Relaxed structures: HfPt4S2Se8

In a sheet of HfPt4S2Se8, one Se atom in 16 (site 6 of 8) was replaced by Br or Sb. All runs used one cell of 30 atoms, in which the atoms and the in-plane lattice relaxed.

A sheet of HfPt4S2Se8, relaxed in r2SCAN:
30
Lattice="15.7318 -0.0161 0 -0.8543 7.3252 0 0 0 16.3481" pbc="T T F"
Se 4.894 2.548 6.604
Se 4.467 6.211 6.604
Se 8.418 0.954 6.816
Se 7.991 4.616 6.816
Se 2.069 0.206 6.991
Se 1.642 3.869 6.991
Se 11.204 3.123 7.081
Se 10.777 6.785 7.081
S 14.497 1.652 7.245
S 14.069 5.315 7.245
Hf 6.125 0.931 8.233
Hf 5.698 4.594 8.233
Pt 2.958 2.17 8.262
Pt 9.057 2.887 8.315
Pt 2.531 5.832 8.262
Pt 8.63 6.549 8.315
Pt 12.433 1.413 8.44
Pt -0.412 3.621 8.414
Pt 12.006 5.075 8.44
Pt -0.839 7.284 8.414
S 4.047 0.439 9.581
S 3.62 4.102 9.581
Se 10.274 1.168 9.679
Se 0.92 1.918 9.672
Se 9.847 4.83 9.679
Se 0.493 5.58 9.672
Se 6.982 2.796 9.831
Se 13.239 3.363 9.805
Se 6.555 6.459 9.831
Se 12.812 7.025 9.805

A sheet of HfPt4S2Se8, relaxed in PBEsol:
30
Lattice="15.5393 -0.0376 0 -0.8539 7.2997 0 0 0 16.3481" pbc="T T F"
Se 4.842 2.656 6.593
Se 4.415 6.306 6.593
Se 8.295 0.907 6.806
Se 7.868 4.557 6.806
Se 2.082 0.178 7.005
Se 1.655 3.828 7.005
Se 11.034 3.049 7.094
Se 10.607 6.699 7.094
S 14.324 1.588 7.269
S 13.897 5.238 7.269
Hf 6.053 1.083 8.233
Hf 5.626 4.733 8.233
Pt 2.975 2.141 8.264
Pt 8.886 2.826 8.31
Pt 2.548 5.79 8.264
Pt 8.459 6.476 8.31
Pt 12.262 1.349 8.439
Pt -0.395 3.572 8.415
Pt 11.835 4.998 8.439
Pt -0.822 7.222 8.415
S 4.036 0.415 9.565
S 3.609 4.064 9.565
Se 10.103 1.11 9.662
Se 0.939 1.873 9.656
Se 9.676 4.76 9.662
Se 0.512 5.523 9.656
Se 13.065 3.292 9.789
Se 12.638 6.942 9.789
Se 6.861 2.897 9.866
Se 6.434 6.547 9.866

A sheet of HfPt4S2Se8, relaxed in HSE06:
30
Lattice="15.6847 -0.0176 0 -0.8525 7.3032 0 0 0 16.3481" pbc="T T F"
Se 4.87 2.53 6.605
Se 4.444 6.182 6.605
Se 8.406 0.953 6.824
Se 7.979 4.604 6.824
Se 2.064 0.209 7.004
Se 1.638 3.861 7.004
Se 11.169 3.115 7.094
Se 10.743 6.767 7.094
S 14.454 1.649 7.257
S 14.028 5.301 7.257
Hf 6.108 0.911 8.233
Hf 5.682 4.563 8.233
Pt 2.945 2.166 8.263
Pt 9.032 2.879 8.316
Pt 2.519 5.818 8.263
Pt 8.606 6.531 8.316
Pt 12.396 1.41 8.439
Pt -0.412 3.614 8.412
Pt 11.969 5.062 8.439
Pt -0.838 7.265 8.412
S 4.022 0.439 9.575
S 3.596 4.09 9.575
Se 10.244 1.166 9.667
Se 0.915 1.915 9.657
Se 9.817 4.818 9.667
Se 0.489 5.567 9.657
Se 6.971 2.779 9.831
Se 13.199 3.354 9.789
Se 6.545 6.431 9.831
Se 12.773 7.006 9.789

Br substituting for Se (site 6 of 8) in a sheet of HfPt4S2Se8, 1 in 16, relaxed in r2SCAN:
30
Lattice="15.6984 0.0278 0 -0.832 7.3319 0 0 0 16.3481" pbc="T T F"
Se 4.512 6.141 6.55
Se 4.912 2.35 6.571
Se 8.553 1.037 6.72
Se 7.891 4.48 6.803
Se 1.599 3.898 6.934
Se 2.06 0.245 6.953
Se 11.2 3.249 7.152
Se 10.746 6.902 7.159
S 14.385 1.743 7.292
S 14.017 5.416 7.265
Hf 5.475 4.328 8.144
Hf 6.447 0.705 8.199
Pt 2.947 2.2 8.208
Pt 2.545 5.862 8.198
Pt 8.553 6.517 8.222
Pt 0.007 0.011 8.402
Pt 9.037 2.988 8.356
Pt -0.418 3.677 8.411
Pt 12.426 1.535 8.534
Pt 11.979 5.192 8.509
S 4.134 0.481 9.416
S 3.524 4.121 9.617
Se 0.524 5.645 9.628
Se 0.924 1.966 9.654
Se 9.775 4.948 9.695
Se 6.951 2.722 9.784
Se 6.561 6.248 9.778
Se 13.253 3.495 9.874
Se 12.83 7.134 9.859
Br 10.365 1.468 10.051

Br substituting for Se (site 6 of 8) in a sheet of HfPt4S2Se8, 1 in 16, relaxed in PBEsol (doubtful: this method may have relaxed the cell to another structure than the given one):
30
Lattice="15.6027 -0.023 0 -0.8505 7.2868 0 0 0 16.3481" pbc="T T F"
Se 4.808 2.402 6.402
Se 4.401 6.052 6.392
Se 8.298 0.975 6.911
Se 2.075 0.301 6.961
Se 1.668 3.834 6.972
Se 7.866 4.601 6.95
Se 11.168 3.155 7.151
Se 10.728 6.796 7.159
S 14.383 1.684 7.322
S 13.991 5.33 7.302
Hf 5.841 0.67 8.1
Hf 5.342 4.311 8.115
Pt 2.613 5.853 8.222
Pt 3.012 2.192 8.252
Pt 8.969 2.932 8.333
Pt 8.541 6.499 8.331
Pt 0.069 0.015 8.428
Pt -0.356 3.649 8.432
Pt 12.4 1.452 8.514
Pt 11.95 5.093 8.504
Se 6.839 2.662 9.599
Se 0.593 5.615 9.626
Se 6.412 6.263 9.612
S 3.994 0.495 9.678
Se 0.988 1.961 9.671
S 3.543 4.075 9.698
Se 9.781 4.837 9.711
Br 10.206 1.206 9.872
Se 13.202 3.401 9.857
Se 12.78 7.027 9.857

Br substituting for Se (site 6 of 8) in a sheet of HfPt4S2Se8, 1 in 16, relaxed in HSE06:
30
Lattice="15.6526 0.0326 0 -0.8273 7.3114 0 0 0 16.3481" pbc="T T F"
Se 4.491 6.118 6.543
Se 4.884 2.337 6.568
Se 8.538 1.047 6.732
Se 7.893 4.444 6.81
Se 1.595 3.888 6.942
Se 2.051 0.242 6.962
Se 11.17 3.246 7.174
Se 10.717 6.895 7.181
S 14.34 1.743 7.306
S 13.976 5.408 7.279
Hf 5.472 4.312 8.139
Hf 6.423 0.695 8.191
Pt 2.932 2.192 8.202
Pt 2.535 5.845 8.191
Pt 8.526 6.502 8.215
Pt 0.004 0.011 8.401
Pt 9.023 2.976 8.375
Pt 15.236 3.701 8.408
Pt 12.388 1.54 8.547
Pt 11.945 5.186 8.514
S 4.105 0.476 9.403
Se 0.921 1.963 9.635
S 3.509 4.108 9.597
Se 0.523 5.628 9.607
Se 9.746 4.944 9.682
Se 6.937 2.711 9.786
Se 6.55 6.227 9.774
Se 12.797 7.121 9.848
Se 13.219 3.493 9.86
Br 10.346 1.505 10.061

Sb substituting for Se (site 6 of 8) in a sheet of HfPt4S2Se8, 1 in 16, relaxed in r2SCAN:
30
Lattice="15.7023 -0.0102 0 -0.8499 7.302 0 0 0 16.3481" pbc="T T F"
Se 7.956 4.634 6.533
Se 4.932 2.468 6.6
Se 4.52 6.038 6.596
Se 8.342 0.98 6.917
Se 2.057 0.234 6.953
Se 1.683 3.903 6.964
S 14.553 1.703 7.163
Se 11.128 3.133 7.153
S 14.019 5.35 7.235
Se 10.692 6.833 7.159
Hf 5.942 0.69 8.223
Pt 2.976 2.192 8.232
Hf 6.012 4.402 8.187
Pt 2.555 5.855 8.237
Pt 8.948 2.953 8.338
Pt 8.529 6.5 8.343
Pt 0.021 0.002 8.397
Pt -0.394 3.657 8.378
Pt 12.405 1.457 8.479
Pt 11.969 5.106 8.464
S 3.725 4.131 9.464
Se 0.929 1.967 9.641
S 3.958 0.466 9.658
Se 9.815 4.851 9.721
Se 0.509 5.603 9.658
Se 13.257 3.406 9.795
Se 12.817 7.055 9.81
Sb 10.189 1.195 9.9
Se 6.952 2.622 9.867
Se 6.51 6.349 9.871

Sb substituting for Se (site 6 of 8) in a sheet of HfPt4S2Se8, 1 in 16, relaxed in PBEsol:
30
Lattice="15.5248 -0.021 0 -0.8454 7.2635 0 0 0 16.3481" pbc="T T F"
Se 7.889 4.607 6.504
Se 4.902 2.484 6.59
Se 4.5 5.978 6.585
Se 8.204 0.964 6.906
Se 2.061 0.237 6.975
Se 1.705 3.885 6.989
S 14.388 1.683 7.197
Se 10.973 3.102 7.153
Se 10.539 6.789 7.16
S 13.867 5.314 7.261
Hf 5.817 0.677 8.207
Pt 2.993 2.177 8.247
Hf 5.997 4.382 8.208
Pt 2.574 5.835 8.249
Pt 8.788 2.936 8.312
Pt 8.374 6.441 8.316
Pt 0.034 0.002 8.41
Pt -0.375 3.641 8.386
Pt 12.251 1.439 8.469
Pt 11.814 5.068 8.454
S 3.728 4.112 9.463
Se 0.945 1.959 9.64
S 3.897 0.458 9.697
Se 9.666 4.814 9.692
Se 0.528 5.575 9.654
Se 13.096 3.38 9.776
Se 12.654 7.004 9.795
Sb 10.018 1.175 9.874
Se 6.854 2.572 9.88
Se 6.408 6.336 9.885

Sb substituting for Se (site 6 of 8) in a sheet of HfPt4S2Se8, 1 in 16, relaxed in HSE06:
30
Lattice="15.6426 -0.0058 0 -0.8447 7.2781 0 0 0 16.3481" pbc="T T F"
Se 7.931 4.622 6.539
Se 4.904 2.46 6.603
Se 4.495 6.018 6.6
Se 8.319 0.982 6.921
Se 2.052 0.235 6.968
Se 1.68 3.891 6.978
S 14.503 1.703 7.173
Se 11.086 3.129 7.158
S 13.971 5.339 7.246
Se 10.651 6.814 7.165
Hf 5.924 0.69 8.229
Pt 2.96 2.185 8.237
Hf 5.984 4.389 8.198
Pt 2.542 5.835 8.242
Pt 8.915 2.954 8.328
Pt 8.5 6.475 8.334
Pt 0.021 0.002 8.398
Pt -0.391 3.645 8.378
Pt 12.363 1.457 8.469
Pt 11.925 5.094 8.46
S 3.7 4.115 9.461
Se 0.923 1.96 9.63
Se 0.508 5.584 9.648
S 3.933 0.463 9.655
Se 9.783 4.838 9.708
Se 13.204 3.399 9.779
Se 12.766 7.035 9.794
Sb 10.15 1.193 9.885
Se 6.944 2.613 9.873
Se 6.502 6.331 9.879
